Trigonal La2PdPt3Ga3Al3 from first principles

La2PdPt3Ga3Al3 was modelled from La2Pd4Ga3Al3 (P6/mmm; itself made from LaPd2Al3 by substitution) by replacing 75% of the Pd by Pt in an ordered pattern.

PBEsol: plane-wave DFT (VASP), gave the structure
PET-MAD-S 1.6: machine-learned potential, relaxed for itself

Computing times, on virtual CPUs of a shared server
Method | k-points | One run
PBEsol (VASP) | 7×7×4 | 3.2 min on 2 CPUs
revTPSS (VASP) | 7×7×4 | 6.8 min on 4 CPUs
PET-MAD-S 1.6 | n/a | under 1 s on 1 CPU
One run is the wall time to compute the 12-atom cell from scratch, at fixed geometry with those k-points, plus any analysis of its bands, orbitals and charges, which differs between methods.

The density of states is a broadened average over interpolated bands, and can be 20% or more from the value at the Fermi level itself.

Property | PBEsol | PET-MAD-S 1.6
Formation energy (eV/atom) | −0.901 | −0.966
Volume per atom (Å³) | 18.13 | 18.48
Bulk modulus (GPa) | n/a | 105
Density of states within 0.4 eV of E_F (states/eV per atom) | 0.42 | n/a

It has no band gap in PBEsol.

At 0 K, PET-MAD-S 1.6 finds no imaginary vibration in a supercell of 48 atoms. Its PBEsol energy of mixing from La2Pd4Ga3Al3 and La2Pt4Ga3Al3 in the P6/mmm structure is −4 meV/atom.

data_La2PdPt3Ga3Al3
_symmetry_space_group_name_H-M 'P3m1'
_symmetry_Int_Tables_number 156
_cell_length_a 5.457
_cell_length_b 5.457
_cell_length_c 8.435
_cell_angle_alpha 90
_cell_angle_beta 90
_cell_angle_gamma 120
loop_
_atom_site_label
_atom_site_fract_x
_atom_site_fract_y
_atom_site_fract_z
Al1 0.0007 0.5003 0.5004
Ga1 0.5001 0.0003 0.0001
Pt1 0.6667 0.3333 0.7378
Pt2 0.3333 0.6667 0.7392
Pd1 0.6667 0.3333 0.2603
Pt3 0.3333 0.6667 0.2613
La1 0 0 0.7673
La2 0 0 0.2326